Monoclinic Ba2CoP3 from first principles

The starting structure is that of Ba2PdP3 (P21/c), with Pd replaced by Co.

Method
VASP relaxed the atoms and the lattice in PBE, with PBE PAW potentials (P, Co, Ba_sv_GW), a 520 eV cutoff, Gaussian smearing of 0.1 eV and 4×4×2 k-points along the computed cell's own vectors. The spins are collinear and spin–orbit coupling is left out, so no moment has an orbital part. An atom's moment is the part within a sphere round it, so the atoms' moments needn't add up to the cell's.

Computing times, on virtual CPUs of a shared Intel Xeon server
Method | k-points | Work | Runs | Total CPU time
PBE (VASP) | 4×4×2 | 1 cell of 24 atoms, relaxed | 4 | 7.1 h
A total includes any relaxation, mostly from another method's geometry, and further runs for band edges, spin states, other properties or references, whose cells and meshes can differ.

The PBE formation energy is against the pure elements, each relaxed by the same method, and has no fitted corrections. In a test on known compounds, such values lay typically 0.05 eV per atom from measured enthalpies, and over 0.18 in one case of ten. It doesn't show whether the crystal is stable against other compounds.

Structure
The crystal is monoclinic, P21/c (No. 14), with a = 6.493 Å, b = 6.929 Å, c = 12.949 Å, β = 90.4°. These and the sites are of the conventional cell, and the computed one has 24 atoms.

Element | Site | Position | Spin moment in PBE (μB)
P | 4e | 0.3007, 0.0943, 0.3999 | 0.00
P | 4e | 0.2925, 0.4105, 0.3956 | 0.00
P | 4e | 0.0854, 0.9198, 0.2929 | 0.00
Co | 4e | 0.1076, 0.6058, 0.3033 | 0.00
Ba | 4e | 0.3796, 0.2464, 0.1629 | 0.00
Ba | 4e | 0.1725, 0.7483, 0.0600 | 0.00

Results
Property | Method and value
Net spin moment of the 24-atom cell | PBE gives 0.01 μB
Formation energy | PBE gives −0.808 eV/atom
Volume | PBE gives 24.27 Å³ per atom

In PBE the state given has no atom with a moment of 0.1 μB or more, and no gap or one of under 0.1 eV. Its spins started with sizes of 2.5 μB on Co. The crystal was first relaxed from a start with parallel spins, and two other patterns of signs were then tried at that geometry. Both ended with much the same moments as the first. An order that wasn't tried may lie lower. The relaxation kept the symmetry of the atoms and their starting spins. Any distortions of under 0.02 Å were then averaged out.